Relaxed structures from a DFT study of Ge on C's site in Si2CN4 (Aea2)

They can include metastable forms and reference structures, such as a clean host or a free molecule. Learned potentials proposed many of the starting structures, and made any amorphous part.

A periodic cell (C23GeN96Si48, charge -2), relaxed in r2SCAN:
168
Lattice="0 -13.9259 0 0 0 -14.5487 10.9346 -6.963 -7.2743" pbc="T T T"
N 10.268 -17.253 -21.094
N 9.95 -8.565 -20.827
Ge 10.67 -6.889 -20.284
Si 8.913 -9.623 -19.63
Si 7.612 -18.126 -19.368
Si 10.408 -16.837 -19.447
N 10.745 -15.193 -19.196
C 7.993 -7.01 -18.982
N 7.697 -5.83 -18.987
N 8.193 -8.194 -18.885
N 8.896 -17.196 -18.666
N 7.561 -10.662 -18.708
N 10.263 -10.238 -18.628
Si 7.695 -11.025 -17.061
Si 8.732 -16.717 -17.021
Si 10.411 -9.792 -17.003
Si 4.946 -9.7 -16.997
Si 5.966 -4.049 -16.963
N 8.373 -15.074 -16.844
C 8.205 -13.873 -16.829
N 8.034 -12.682 -16.755
N 10.809 -8.161 -16.74
N 5.274 -8.057 -16.721
C 5.413 -6.86 -16.729
N 5.533 -5.659 -16.67
N 6.183 -10.655 -16.26
N 3.43 -10.08 -16.252
N 7.495 -17.636 -16.226
N 10.24 -17.084 -16.245
N 8.912 -10.122 -16.219
N 4.764 -3.063 -16.209
Si 7.653 -18.016 -14.56
Si 10.39 -16.713 -14.572
Si 0.537 -11.371 -14.588
Si 6.012 -11.036 -14.596
Si 3.232 -9.783 -14.566
Si 8.746 -9.742 -14.565
Si 4.914 -16.671 -14.526
N 0.233 -12.983 -14.516
Si 2.216 -4.142 -14.547
N 5.658 -12.675 -14.368
N 10.741 -15.076 -14.328
C 5.461 -13.861 -14.32
C 10.924 -13.885 -14.311
N 2.843 -8.159 -14.267
N 8.388 -8.105 -14.304
C 2.767 -6.956 -14.329
C 8.196 -6.915 -14.339
N 2.704 -5.751 -14.332
N 8.001 -5.725 -14.312
N 5.272 -15.049 -14.21
N 6.148 -17.644 -13.799
N 8.885 -17.073 -13.8
N 2.058 -10.792 -13.829
N 7.515 -10.688 -13.811
N 4.777 -10.1 -13.832
N 10.248 -10.101 -13.78
N 0.707 -3.86 -13.804
N 3.411 -3.144 -13.781
Si 2.216 -11.122 -12.158
Si 4.919 -9.749 -12.159
Si 8.732 -16.724 -12.116
Si 7.66 -11.069 -12.142
Si 10.383 -9.743 -12.097
Si 0.547 -4.206 -12.118
Si 5.997 -4.107 -12.13
Si 3.256 -2.808 -12.101
C 10.924 -20.845 -11.883
N 8.33 -15.1 -11.862
C 8.173 -13.905 -11.912
N 8.01 -12.71 -11.91
N 5.289 -8.12 -11.886
C 0.041 -7.045 -11.917
C 5.45 -6.927 -11.922
N 0.286 -5.864 -11.85
N 5.608 -5.733 -11.902
N 2.897 -15.115 -11.786
C 2.785 -13.914 -11.845
N 2.705 -12.712 -11.826
N 10.72 -8.107 -11.834
N 7.515 -17.705 -11.377
N 10.247 -17.072 -11.372
N 0.707 -10.787 -11.377
N 6.143 -10.704 -11.411
N 3.411 -10.11 -11.403
N 8.879 -10.14 -11.351
N 2.069 -3.812 -11.362
N 4.787 -3.15 -11.364
Si 5.96 -11.111 -9.752
Si 7.662 -18.109 -9.704
Si 10.415 -16.766 -9.672
Si 4.949 -16.735 -9.686
Si 0.524 -11.124 -9.705
Si 3.252 -9.77 -9.725
Si 8.695 -9.826 -9.654
Si 2.21 -4.134 -9.681
N 5.449 -12.719 -9.612
C 0.013 -13.928 -9.463
C 5.402 -13.918 -9.521
C 10.903 -13.918 -9.45
N 2.868 -8.146 -9.451
C 8.112 -7.023 -9.458
N 7.955 -5.827 -9.488
N 5.341 -15.116 -9.384
N 10.708 -15.109 -9.415
N 8.219 -8.223 -9.401
C 2.732 -6.949 -9.448
N 2.597 -5.753 -9.377
N 0.16 -12.732 -9.344
N 7.482 -10.87 -8.982
N 2.041 -10.736 -8.963
N 4.773 -10.119 -8.981
N 6.155 -17.717 -8.944
N 8.897 -17.181 -8.949
N 10.233 -10.118 -8.92
N 0.702 -3.77 -8.928
N 3.43 -3.159 -8.94
Si 8.758 -16.892 -7.254
N 7.499 -13.059 -7.274
Si 7.553 -11.359 -7.31
Si 2.196 -11.065 -7.283
Si 4.94 -9.78 -7.299
Si 5.968 -4.154 -7.267
Si 0.536 -4.102 -7.253
Si 3.267 -2.779 -7.271
Si 10.259 -9.942 -7.183
C 7.964 -14.16 -7.117
C 5.41 -6.955 -7.062
N 2.879 -15.076 -7.043
C 2.728 -13.88 -7.039
N 2.575 -12.686 -6.977
N 5.349 -8.159 -7.024
N 0.172 -5.732 -6.958
N 5.45 -5.749 -7.046
N 8.391 -15.273 -6.921
N 6.102 -10.785 -6.554
N 3.405 -10.077 -6.558
N 7.498 -17.836 -6.517
N 0.681 -10.697 -6.539
N 8.866 -10.723 -6.505
N 2.049 -3.733 -6.502
N 4.785 -3.127 -6.521
Si 0.538 -11.056 -4.858
Si 3.279 -9.715 -4.88
Si 4.92 -16.649 -4.847
Si 6.052 -11.017 -4.844
Si 2.198 -4.077 -4.821
N 2.889 -8.084 -4.65
N 5.229 -15.012 -4.627
C 5.434 -13.821 -4.596
N 0.19 -12.693 -4.613
C 2.734 -6.891 -4.621
N 5.627 -12.638 -4.504
N 2.576 -5.697 -4.535
N 6.133 -17.593 -4.08
N 2.053 -10.669 -4.132
N 4.793 -10.044 -4.13
N 0.677 -3.735 -4.077
N 3.407 -3.092 -4.088
Si 2.222 -11.058 -2.458
Si 0.519 -4.117 -2.397
Si 3.232 -2.747 -2.405
N 2.701 -12.672 -2.295
C 2.73 -13.871 -2.215
N 0.155 -5.76 -2.163
N 2.794 -15.074 -2.108
N 0.719 -10.755 -1.697
N 2.05 -3.77 -1.674

A periodic cell (C11GeN48Si24, charge -2), relaxed in r2SCAN:
84
Lattice="10.9346 0 0 5.4673 -6.963 -7.2743 5.4673 6.963 -7.2743" pbc="T T T"
C 16.42 -0.024 -14.314
N 13.834 -1.199 -11.855
N 19.249 -1.227 -11.905
C 13.622 -0.013 -11.922
C 19.136 -0.027 -11.886
N 13.437 1.178 -11.912
N 18.992 1.167 -11.8
Si 13.175 -4.275 -9.683
Si 7.653 -4.108 -9.687
Si 10.438 -2.839 -9.711
Si 15.836 -2.812 -9.723
Si 11.455 2.833 -9.729
Si 16.945 2.797 -9.706
Si 8.726 4.166 -9.704
Si 14.187 4.172 -9.7
N 10.786 -1.199 -9.458
N 16.085 -1.157 -9.539
C 10.93 -0.002 -9.51
C 16.415 -0.003 -9.504
N 11.066 1.196 -9.496
N 16.748 1.149 -9.415
N 11.643 -3.81 -8.952
N 17.111 -3.653 -8.957
N 8.918 -3.187 -8.958
N 14.352 -3.195 -8.956
N 7.51 3.214 -8.954
N 12.958 3.16 -8.968
N 15.68 3.657 -8.971
N 10.233 3.78 -8.953
Si 11.497 -4.169 -7.283
Si 5.904 -4.022 -7.264
Si 8.746 -2.831 -7.28
Si 14.179 -2.793 -7.291
Si 7.672 2.811 -7.287
Si 13.124 2.796 -7.3
Si 10.395 4.125 -7.276
Si 15.89 4.104 -7.295
N 13.502 -1.244 -7.12
C 8.297 0.008 -7.089
C 13.503 -0.039 -7.11
N 8.187 1.207 -7.101
N 11.105 -5.792 -6.994
N 8.432 -1.189 -7.027
N 13.468 1.163 -7.045
N 5.415 5.643 -6.982
N 10.79 5.745 -7.006
N 5.228 -5.446 -6.908
N 13.021 -3.841 -6.527
N 7.489 -3.737 -6.544
N 10.261 -3.215 -6.533
N 15.735 -2.826 -6.543
N 6.15 3.041 -6.543
N 11.607 3.147 -6.532
N 14.353 3.698 -6.53
N 8.874 3.796 -6.53
Si 13.156 -4.176 -4.851
Si 7.632 -4.14 -4.882
Si 10.395 -2.865 -4.85
Si 6.015 2.798 -4.854
Si 11.47 2.793 -4.852
Si 14.217 4.113 -4.879
Si 4.916 -2.732 -4.838
Si 8.713 4.131 -4.849
N 10.792 -1.233 -4.594
C 10.946 -0.037 -4.613
N 11.115 1.158 -4.58
C 5.423 0.017 -4.451
N 5.568 1.205 -4.537
N 5.237 -1.165 -4.301
N 11.627 -3.828 -4.115
N 6.129 -3.747 -4.125
N 3.407 -3.174 -4.104
N 8.884 -3.221 -4.116
N 7.525 3.143 -4.095
N 12.987 3.158 -4.105
N 4.796 3.783 -4.112
N 10.241 3.758 -4.121
N 2.909 -1.164 -2.174
N 8.304 -1.207 -2.238
C 2.698 0.023 -2.171
N 7.993 1.095 -2.183
N 2.482 1.209 -2.12
C 8.599 -0.003 -1.873
Ge 10.176 0.09 -0.479

A periodic cell (C23GeN96Si48, charge -2), relaxed in r2SCAN:
168
Lattice="0 -13.9259 0 0 0 -14.5487 10.9346 -6.963 -7.2743" pbc="T T T"
N 10.894 -8.28 -21.514
N 10.74 -19.373 -21.419
N 10.255 -16.742 -21.085
Si 7.687 -18.096 -19.393
Si 10.38 -16.643 -19.385
Si 8.751 -9.791 -19.437
N 8.316 -8.177 -19.164
C 8.185 -6.979 -19.141
C 10.922 -13.884 -18.982
N 8.02 -5.788 -19.039
N 10.713 -15.067 -18.86
N 7.524 -10.75 -18.656
N 10.254 -10.135 -18.655
N 8.875 -17.092 -18.647
Si 8.721 -16.747 -16.972
Si 7.68 -11.105 -16.985
Si 4.944 -9.785 -16.986
Si 10.41 -9.774 -16.987
Si 5.997 -4.145 -16.974
C 10.926 -20.874 -16.769
N 8.32 -15.129 -16.677
C 8.187 -13.932 -16.726
N 8.049 -12.734 -16.708
N 5.336 -8.16 -16.735
N 10.766 -8.143 -16.714
C 5.474 -6.963 -16.748
N 5.614 -5.767 -16.701
N 7.511 -17.722 -16.22
N 10.233 -17.102 -16.218
N 6.165 -10.748 -16.233
N 3.438 -10.131 -16.234
N 8.9 -10.146 -16.225
N 4.791 -3.165 -16.225
Si 6.002 -11.104 -14.555
Si 3.262 -9.758 -14.559
Si 2.216 -4.119 -14.555
Si 7.663 -18.08 -14.544
Si 10.395 -16.752 -14.543
Si 4.944 -16.744 -14.543
Si 0.425 -10.97 -14.535
Si 8.742 -9.796 -14.546
C 2.841 -6.915 -14.368
N 2.74 -5.716 -14.354
N 5.357 -15.125 -14.286
N 10.777 -15.122 -14.286
C 5.496 -13.93 -14.323
N 5.645 -12.735 -14.304
N 8.37 -8.168 -14.291
N 2.972 -8.112 -14.331
C 8.207 -6.974 -14.319
N 8.046 -5.781 -14.296
N 6.153 -17.722 -13.793
N 8.88 -17.11 -13.803
N 7.519 -10.761 -13.803
N 2.007 -10.653 -13.819
N 4.775 -10.153 -13.81
N 10.258 -10.151 -13.799
N 0.685 -3.92 -13.817
N 3.425 -3.136 -13.796
Si 2.154 -11.083 -12.172
Si 8.705 -16.778 -12.116
Si 7.675 -11.109 -12.117
Si 4.922 -9.799 -12.131
Si 10.402 -9.801 -12.112
Si 6.005 -4.168 -12.109
Si 0.549 -4.133 -12.133
Si 3.281 -2.778 -12.12
N 8.318 -15.144 -11.889
C 2.726 -13.895 -11.906
C 8.175 -13.948 -11.907
N 8.027 -12.751 -11.877
N 2.528 -12.708 -11.905
N 5.283 -8.174 -11.873
N 10.798 -8.172 -11.877
C 5.445 -6.98 -11.902
N 5.572 -5.783 -11.899
N 2.96 -15.076 -11.822
N 0.195 -5.737 -11.736
N 7.52 -17.764 -11.363
N 10.235 -17.107 -11.392
N 6.145 -10.765 -11.391
N 0.667 -10.683 -11.388
N 3.406 -10.158 -11.388
N 8.896 -10.16 -11.376
N 2.059 -3.746 -11.377
N 4.794 -3.177 -11.376
Si 7.71 -18.204 -9.669
Si 4.977 -16.766 -9.697
Si 10.362 -16.717 -9.716
Si 0.516 -11.084 -9.729
Si 5.997 -11.11 -9.71
Si 3.256 -9.786 -9.72
Si 8.732 -9.744 -9.677
Si 2.218 -4.13 -9.711
N 10.611 -15.06 -9.542
C 5.464 -13.935 -9.469
N 0.151 -12.717 -9.474
N 5.597 -12.737 -9.451
N 2.888 -8.154 -9.455
N 8.321 -8.165 -9.478
C 2.734 -6.959 -9.485
N 2.575 -5.763 -9.452
N 5.321 -15.131 -9.429
N 7.995 -5.867 -9.436
C 8.61 -6.957 -9.116
N 8.876 -17.103 -8.957
N 7.5 -10.769 -8.967
N 2.027 -10.737 -8.96
N 10.224 -10.275 -8.963
N 4.764 -10.152 -8.961
N 0.703 -3.768 -8.954
N 3.446 -3.184 -8.953
N 6.175 -17.737 -8.944
Ge 10.184 -6.861 -7.714
Si 8.703 -16.706 -7.291
Si 2.195 -11.108 -7.288
Si 7.666 -11.122 -7.298
Si 4.933 -9.789 -7.288
Si 10.429 -9.811 -7.294
Si 6.034 -4.168 -7.277
Si 0.549 -4.137 -7.281
Si 3.296 -2.826 -7.282
N 8.029 -15.161 -7.101
C 8.027 -13.956 -7.092
C 2.745 -13.931 -7.056
C 0.011 -6.965 -7.051
N 2.918 -15.123 -7.017
N 7.99 -12.755 -7.02
N 2.573 -12.737 -7.037
N 5.286 -8.164 -7.011
C 5.462 -6.971 -7.032
N 0.182 -5.772 -7.033
N 5.613 -5.778 -6.97
N 7.551 -17.757 -6.517
N 0.682 -10.759 -6.529
N 6.147 -10.757 -6.537
N 8.893 -10.223 -6.529
N 3.413 -10.144 -6.533
N 2.065 -3.78 -6.531
N 4.808 -3.186 -6.53
Si 4.959 -16.748 -4.858
Si 6.011 -11.106 -4.862
Si 3.267 -9.787 -4.855
Si 2.224 -4.135 -4.853
Si 0.525 -11.111 -4.846
N 5.335 -15.122 -4.595
C 5.485 -13.927 -4.619
N 0.176 -12.744 -4.588
N 5.632 -12.73 -4.58
N 2.908 -8.154 -4.591
C 2.763 -6.958 -4.631
N 2.623 -5.761 -4.615
C 0.01 -0.013 -4.618
N 6.162 -17.72 -4.099
N 2.042 -10.74 -4.106
N 4.785 -10.149 -4.112
N 0.706 -3.801 -4.113
N 3.44 -3.161 -4.107
Si 2.172 -11.056 -2.41
Si 0.562 -4.149 -2.426
Si 3.281 -2.776 -2.43
N 2.982 -15.056 -2.214
C 2.731 -13.877 -2.196
C 0.035 -6.951 -2.24
N 0.404 -5.808 -2.168
N 2.496 -12.696 -2.14
N 0.7 -10.6 -1.679
N 2.061 -3.716 -1.677

A periodic cell (C11GeN48Si24, charge -4), relaxed in r2SCAN:
84
Lattice="10.9346 0 0 5.4673 -6.963 -7.2743 5.4673 6.963 -7.2743" pbc="T T T"
C 16.393 -0.02 -14.327
Ge 12.241 -0.047 -14.248
C 13.381 0.035 -12.464
N 19.297 -1.194 -11.862
N 13.82 -1.062 -11.878
C 19.136 0.003 -11.887
N 13.51 1.213 -11.883
N 18.945 1.195 -11.832
Si 7.626 -4.227 -9.654
Si 13.123 -4.136 -9.729
Si 10.38 -2.849 -9.726
Si 15.821 -2.781 -9.707
Si 11.423 2.834 -9.724
Si 16.913 2.835 -9.707
Si 14.185 4.12 -9.7
Si 8.666 4.3 -9.643
N 10.785 -1.21 -9.515
C 10.934 -0.012 -9.534
C 16.345 0.021 -9.476
N 11.068 1.186 -9.474
N 16.651 1.182 -9.52
N 16.064 -1.142 -9.354
N 17.06 -3.669 -8.963
N 8.875 -3.164 -8.971
N 7.473 3.196 -8.964
N 10.205 3.772 -8.952
N 11.609 -3.794 -8.948
N 14.313 -3.182 -8.949
N 12.93 3.196 -8.945
N 15.663 3.713 -8.939
Si 11.456 -4.16 -7.272
Si 5.954 -4.141 -7.267
Si 8.732 -2.796 -7.3
Si 14.165 -2.812 -7.279
Si 7.642 2.81 -7.295
Si 13.107 2.845 -7.27
Si 10.34 4.13 -7.285
N 8.31 1.25 -7.185
Si 15.972 4.107 -7.232
N 13.621 -1.208 -7.075
N 8.545 -1.137 -7.056
C 13.552 -0.004 -7.083
C 8.397 0.053 -7.145
N 11.098 -5.789 -7.021
N 13.457 1.198 -7.033
N 10.796 5.747 -7.025
N 5.583 -5.657 -6.882
N 5.805 5.426 -6.811
N 6.08 2.779 -6.556
N 12.967 -3.807 -6.517
N 7.469 -3.593 -6.532
N 10.242 -3.192 -6.532
N 15.675 -3.045 -6.537
N 11.581 3.181 -6.52
N 8.833 3.801 -6.532
N 14.35 3.769 -6.537
Si 7.621 -4.185 -4.908
Si 4.881 -2.795 -4.851
Si 10.354 -2.82 -4.852
Si 14.188 4.118 -4.865
Si 8.646 4.318 -4.874
Si 13.127 -4.13 -4.828
Si 6.002 2.753 -4.847
Si 11.419 2.867 -4.827
N 5.249 -1.165 -4.597
N 10.762 -1.178 -4.63
C 10.893 0.023 -4.628
N 11.009 1.224 -4.591
C 5.471 0.006 -4.468
N 5.723 1.172 -4.28
N 11.594 -3.767 -4.113
N 6.118 -3.726 -4.1
N 3.367 -3.128 -4.077
N 8.841 -3.146 -4.113
N 7.493 3.222 -4.112
N 12.947 3.179 -4.094
N 4.755 3.721 -4.113
N 10.196 3.854 -4.117
C 8.209 -0.001 -2.197
N 8.041 1.194 -2.212
N 8.362 -1.196 -2.142
N 2.52 1.169 -2.106
N 2.937 -1.102 -2.03
C 2.403 -0.005 -1.529

A periodic cell (C23GeN96Si48, charge -1, atomic moments summing to 0.6 μB), relaxed in r2SCAN:
168
Lattice="0 -13.9259 0 0 0 -14.5487 10.9346 -6.963 -7.2743" pbc="T T T"
N 10.933 -19.433 -21.291
N 10.932 -8.412 -21.288
N 10.242 -16.839 -21.094
Si 7.658 -18.145 -19.395
Si 10.352 -16.688 -19.393
Si 8.75 -9.839 -19.436
N 8.359 -8.217 -19.179
C 8.176 -7.028 -19.165
N 7.95 -5.845 -19.072
C 10.928 -13.923 -18.979
N 10.59 -15.078 -18.937
N 8.864 -17.165 -18.65
N 7.51 -10.78 -18.661
N 10.246 -10.219 -18.662
Si 8.702 -16.782 -16.983
Si 7.675 -11.132 -16.988
Si 4.954 -9.785 -16.996
Si 10.403 -9.796 -17.007
Si 5.973 -4.155 -16.971
N 5.383 -8.171 -16.754
N 10.747 -8.155 -16.776
C 5.475 -6.969 -16.751
C 10.932 -6.964 -16.814
N 8.299 -15.159 -16.715
C 8.178 -13.96 -16.746
N 8.05 -12.761 -16.714
N 5.573 -5.77 -16.685
N 7.491 -17.746 -16.221
N 10.221 -17.125 -16.232
N 6.16 -10.765 -16.239
N 8.896 -10.165 -16.237
N 3.437 -10.102 -16.242
N 4.771 -3.162 -16.228
Si 10.379 -16.752 -14.562
Si 4.924 -16.722 -14.552
Si 6.002 -11.101 -14.559
Si 8.741 -9.793 -14.566
Si 3.291 -9.724 -14.569
Si 7.64 -18.084 -14.545
Si 0.49 -10.985 -14.517
Si 2.229 -4.129 -14.55
C 2.919 -6.884 -14.377
N 2.864 -5.682 -14.362
N 5.364 -15.112 -14.299
N 10.745 -15.119 -14.31
C 5.488 -13.915 -14.314
C 10.927 -13.927 -14.338
N 5.625 -12.718 -14.27
N 8.374 -8.164 -14.31
N 3.016 -8.082 -14.339
C 8.191 -6.973 -14.315
N 8.009 -5.783 -14.259
N 6.126 -17.713 -13.801
N 8.867 -17.115 -13.808
N 7.52 -10.75 -13.811
N 2.039 -10.594 -13.808
N 4.794 -10.126 -13.813
N 10.251 -10.147 -13.806
N 0.679 -4.045 -13.817
N 3.394 -3.082 -13.801
Si 2.177 -11.042 -12.165
Si 8.716 -16.756 -12.132
Si 7.664 -11.112 -12.134
Si 4.935 -9.769 -12.136
Si 10.399 -9.788 -12.127
Si 0.571 -4.197 -12.115
Si 5.976 -4.135 -12.124
Si 3.264 -2.737 -12.12
N 8.334 -15.132 -11.878
C 2.751 -13.854 -11.894
C 8.177 -13.938 -11.9
N 2.578 -12.664 -11.922
N 8.019 -12.743 -11.866
N 10.754 -8.157 -11.86
N 5.338 -8.15 -11.87
C 5.458 -6.951 -11.887
C 10.929 -6.964 -11.889
N 2.964 -15.039 -11.789
N 5.585 -5.753 -11.843
N 0.331 -5.805 -11.652
N 7.501 -17.723 -11.383
N 10.231 -17.112 -11.385
N 0.679 -10.664 -11.39
N 6.148 -10.746 -11.392
N 8.887 -10.159 -11.381
N 3.417 -10.101 -11.386
N 2.061 -3.722 -11.375
N 4.781 -3.146 -11.377
Si 7.659 -18.107 -9.71
Si 4.949 -16.736 -9.697
Si 10.377 -16.744 -9.706
Si 0.522 -11.092 -9.736
Si 5.973 -11.108 -9.719
Si 3.25 -9.757 -9.713
Si 8.728 -9.833 -9.692
Si 2.219 -4.108 -9.709
N 10.637 -15.095 -9.465
C 5.449 -13.923 -9.471
C 10.927 -13.926 -9.488
N 0.182 -12.734 -9.511
N 5.544 -12.722 -9.473
C 8.149 -7.017 -9.495
C 2.751 -6.929 -9.47
N 7.976 -5.824 -9.487
N 5.353 -15.123 -9.406
N 8.315 -8.211 -9.445
N 2.881 -8.128 -9.429
N 2.627 -5.73 -9.446
N 6.151 -17.731 -8.953
N 8.883 -17.166 -8.951
N 7.489 -10.792 -8.965
N 2.029 -10.726 -8.964
N 4.766 -10.127 -8.965
N 0.701 -3.767 -8.954
N 10.223 -10.22 -8.949
N 3.431 -3.145 -8.947
Si 8.692 -16.755 -7.282
Si 7.639 -11.163 -7.29
Si 2.18 -11.099 -7.292
Si 4.924 -9.792 -7.285
Si 6.001 -4.167 -7.276
Si 0.542 -4.139 -7.284
Si 3.279 -2.808 -7.271
Si 10.436 -9.895 -7.242
N 8.052 -15.202 -7.112
C 8.013 -13.999 -7.104
N 2.908 -15.11 -6.985
C 2.73 -13.919 -7.043
N 7.939 -12.8 -7.041
N 2.55 -12.727 -7.039
N 5.3 -8.173 -6.993
C 5.44 -6.977 -7.039
N 0.175 -5.772 -7.034
N 5.568 -5.78 -7.024
N 7.528 -17.797 -6.526
N 6.13 -10.771 -6.539
N 0.669 -10.745 -6.534
N 8.884 -10.278 -6.534
N 3.404 -10.142 -6.539
N 2.055 -3.779 -6.531
N 4.794 -3.18 -6.527
Si 0.525 -11.104 -4.855
Si 5.994 -11.121 -4.86
Si 3.259 -9.783 -4.861
Si 2.204 -4.136 -4.854
Si 4.944 -16.756 -4.85
N 5.327 -15.136 -4.577
C 5.467 -13.94 -4.613
N 0.17 -12.735 -4.593
N 5.603 -12.743 -4.587
N 2.907 -8.151 -4.594
C 2.745 -6.957 -4.627
N 2.586 -5.762 -4.602
N 6.143 -17.737 -4.101
N 2.036 -10.733 -4.107
N 4.776 -10.148 -4.12
N 0.69 -3.782 -4.107
N 3.421 -3.169 -4.108
Si 2.195 -11.058 -2.418
Si 0.545 -4.145 -2.426
Si 3.263 -2.784 -2.435
N 2.946 -15.067 -2.215
C 2.771 -13.875 -2.221
N 2.601 -12.682 -2.167
N 0.278 -5.793 -2.187
N 0.701 -10.662 -1.676
N 2.041 -3.725 -1.672
Ge 0.009 -13.923 -0.435

A periodic cell (C11GeN48Si24, charge -1, atomic moments summing to 0.7 μB), relaxed in r2SCAN:
84
Lattice="10.9346 0 0 5.4673 -6.963 -7.2743 5.4673 6.963 -7.2743" pbc="T T T"
C 16.417 -0.014 -14.338
Ge 21.171 0.091 -14.344
C 19.099 -0.072 -11.852
C 13.705 0.084 -11.9
N 13.551 1.278 -11.903
N 19.279 -1.265 -11.84
N 13.904 -1.104 -11.807
N 18.92 1.12 -11.802
Si 13.144 -4.151 -9.726
Si 7.665 -4.127 -9.68
Si 10.424 -2.843 -9.736
Si 15.861 -2.816 -9.695
Si 11.443 2.828 -9.733
Si 16.932 2.806 -9.69
Si 14.195 4.112 -9.691
Si 8.716 4.155 -9.709
N 10.836 -1.212 -9.553
C 10.947 -0.011 -9.573
N 11.06 1.19 -9.54
N 16.123 -1.176 -9.413
C 16.403 -0.006 -9.441
N 16.688 1.162 -9.404
N 11.636 -3.8 -8.954
N 8.912 -3.153 -8.964
N 12.95 3.156 -8.958
N 10.225 3.774 -8.952
N 17.105 -3.717 -8.936
N 14.359 -3.222 -8.945
N 7.494 3.223 -8.946
N 15.677 3.697 -8.938
Si 11.476 -4.165 -7.278
Si 14.168 -2.835 -7.278
Si 8.802 -2.74 -7.293
Si 7.69 2.847 -7.278
Si 13.09 2.771 -7.285
Si 10.392 4.145 -7.279
Si 6.018 -4.034 -7.228
Si 15.891 4.046 -7.239
N 13.551 -1.273 -7.074
N 8.574 -1.088 -7.093
C 13.504 -0.068 -7.094
C 8.437 0.105 -7.116
N 13.428 1.133 -7.059
N 8.347 1.305 -7.085
N 11.031 -5.775 -7.028
N 10.875 5.747 -7.042
N 5.558 5.513 -6.822
N 5.873 -5.58 -6.719
N 13.008 -3.884 -6.527
N 7.533 -3.554 -6.516
N 10.293 -3.163 -6.524
N 15.707 -2.996 -6.544
N 6.138 2.933 -6.549
N 11.578 3.137 -6.524
N 14.331 3.673 -6.53
N 8.855 3.893 -6.53
Si 7.657 -4.07 -4.891
Si 6.033 2.768 -4.853
Si 14.201 4.073 -4.872
Si 13.128 -4.213 -4.841
Si 4.892 -2.782 -4.849
Si 10.418 -2.827 -4.838
Si 11.442 2.812 -4.836
Si 8.729 4.231 -4.85
N 10.839 -1.21 -4.557
C 10.938 -0.009 -4.584
N 5.126 -1.156 -4.469
C 5.467 -0.002 -4.487
N 11.037 1.193 -4.547
N 5.807 1.15 -4.422
N 11.614 -3.827 -4.1
N 6.154 -3.705 -4.111
N 3.4 -3.23 -4.101
N 8.894 -3.147 -4.101
N 12.969 3.14 -4.097
N 7.518 3.247 -4.11
N 4.772 3.696 -4.116
N 10.242 3.812 -4.104
C 8.175 -0.027 -2.25
N 8.027 1.17 -2.275
N 2.916 -1.171 -2.214
N 8.328 -1.22 -2.165
C 2.743 0.021 -2.192
N 2.589 1.215 -2.133

A periodic cell (C11GeN48Si24, charge -1, atomic moments summing to 0.7 μB), relaxed in r2SCAN:
84
Lattice="10.9346 0 0 5.4673 -6.963 -7.2743 5.4673 6.963 -7.2743" pbc="T T T"
C 16.411 -0.032 -14.329
N 19.265 -1.279 -11.874
C 19.104 -0.086 -11.859
C 13.707 0.088 -11.898
N 13.585 1.285 -11.92
N 13.873 -1.105 -11.789
N 18.935 1.109 -11.785
Si 13.127 -4.174 -9.722
Si 7.66 -4.14 -9.673
Si 10.416 -2.859 -9.734
Si 15.85 -2.834 -9.679
Si 11.434 2.808 -9.721
Si 16.922 2.789 -9.677
Si 8.708 4.135 -9.695
Si 14.183 4.096 -9.672
N 10.841 -1.23 -9.569
C 10.935 -0.028 -9.575
N 11.03 1.175 -9.529
N 16.099 -1.194 -9.371
C 16.381 -0.024 -9.416
N 16.664 1.145 -9.396
N 8.907 -3.17 -8.954
N 11.624 -3.813 -8.943
N 17.099 -3.737 -8.926
N 14.353 -3.264 -8.935
N 12.944 3.122 -8.949
N 7.488 3.198 -8.93
N 15.676 3.695 -8.926
N 10.219 3.761 -8.939
Si 11.467 -4.184 -7.268
Si 14.158 -2.869 -7.271
Si 8.81 -2.738 -7.288
Si 13.072 2.738 -7.275
Si 7.676 2.845 -7.256
Si 10.384 4.13 -7.265
Ge 15.79 -6.848 -7.207
Si 6.023 -4.036 -7.213
Si 15.868 4.041 -7.225
N 13.543 -1.306 -7.078
N 8.661 -1.071 -7.143
C 13.481 -0.102 -7.083
C 8.451 0.11 -7.095
N 11.01 -5.792 -7.03
N 13.386 1.097 -7.032
N 8.296 1.299 -6.994
N 10.885 5.727 -7.023
N 5.507 5.511 -6.763
N 5.917 -5.579 -6.655
N 13 -3.914 -6.514
N 7.523 -3.511 -6.499
N 10.289 -3.184 -6.508
N 15.696 -3.017 -6.534
N 6.12 2.938 -6.542
N 11.562 3.115 -6.509
N 14.315 3.637 -6.522
N 8.843 3.896 -6.52
Si 7.655 -4.067 -4.884
Si 14.19 4.056 -4.868
Si 13.124 -4.231 -4.826
Si 4.886 -2.798 -4.84
Si 10.414 -2.839 -4.823
Si 6.021 2.761 -4.848
Si 11.424 2.8 -4.82
Si 8.714 4.233 -4.836
N 10.854 -1.222 -4.556
C 10.93 -0.018 -4.565
N 5.123 -1.169 -4.469
C 5.457 -0.013 -4.486
N 11.007 1.186 -4.511
N 5.789 1.143 -4.422
N 11.608 -3.843 -4.088
N 6.151 -3.715 -4.097
N 3.394 -3.242 -4.088
N 8.887 -3.142 -4.084
N 12.954 3.131 -4.087
N 7.505 3.242 -4.102
N 4.756 3.674 -4.109
N 10.23 3.813 -4.092
N 7.983 1.138 -2.299
N 2.899 -1.192 -2.184
C 8.146 -0.054 -2.232
C 2.738 0.003 -2.184
N 8.296 -1.247 -2.118
N 2.587 1.201 -2.134
